Relaxed structures: Si3Ge2Sn

Biaxial strain was applied to Si3Ge2Sn in the (0001) plane. Positive strain is tensile. The atoms and the rest of the lattice relaxed, so that the only stress is the imposed one.

Si3Ge2Sn (P3m1), +1.2% biaxial strain in the (0001) plane, relaxed in PBEsol (GPAW):
{"group": "P3m1", "cell": {"a": 4.08, "c": 9.848}, "sites": [["Ge", "1b", "1/3", "2/3", 0.2526], ["Ge", "1c", "2/3", "1/3", 0.1717], ["Si", "1a", 0, 0, 0.568], ["Si", "1b", "1/3", "2/3", 0.4976], ["Si", "1c", "2/3", "1/3", 0.9281], ["Sn", "1a", 0, 0, 0.832]]}

Si3Ge2Sn (P3m1), +2.4% biaxial strain in the (0001) plane, relaxed in PBEsol (GPAW):
{"group": "P3m1", "cell": {"a": 4.128, "c": 9.79}, "sites": [["Ge", "1b", "1/3", "2/3", 0.2518], ["Ge", "1c", "2/3", "1/3", 0.1726], ["Si", "1a", 0, 0, 0.5672], ["Si", "1b", "1/3", "2/3", 0.4983], ["Si", "1c", "2/3", "1/3", 0.9271], ["Sn", "1a", 0, 0, 0.833]]}

Si3Ge2Sn (P3m1), +3.6% biaxial strain in the (0001) plane, relaxed in PBEsol (GPAW):
{"group": "P3m1", "cell": {"a": 4.177, "c": 9.744}, "sites": [["Ge", "1b", "1/3", "2/3", 0.251], ["Ge", "1c", "2/3", "1/3", 0.173], ["Si", "1a", 0, 0, 0.5669], ["Si", "1b", "1/3", "2/3", 0.4988], ["Si", "1c", "2/3", "1/3", 0.9261], ["Sn", "1a", 0, 0, 0.8342]]}

Si3Ge2Sn (P3m1), +3.6% biaxial strain in the (0001) plane, other dimensions held, relaxed in PBEsol (GPAW):
{"group": "P3m1", "cell": {"a": 4.177, "c": 9.899}, "sites": [["Ge", "1b", "1/3", "2/3", 0.2517], ["Ge", "1c", "2/3", "1/3", 0.1722], ["Si", "1a", 0, 0, 0.5678], ["Si", "1b", "1/3", "2/3", 0.4979], ["Si", "1c", "2/3", "1/3", 0.9269], ["Sn", "1a", 0, 0, 0.8336]]}
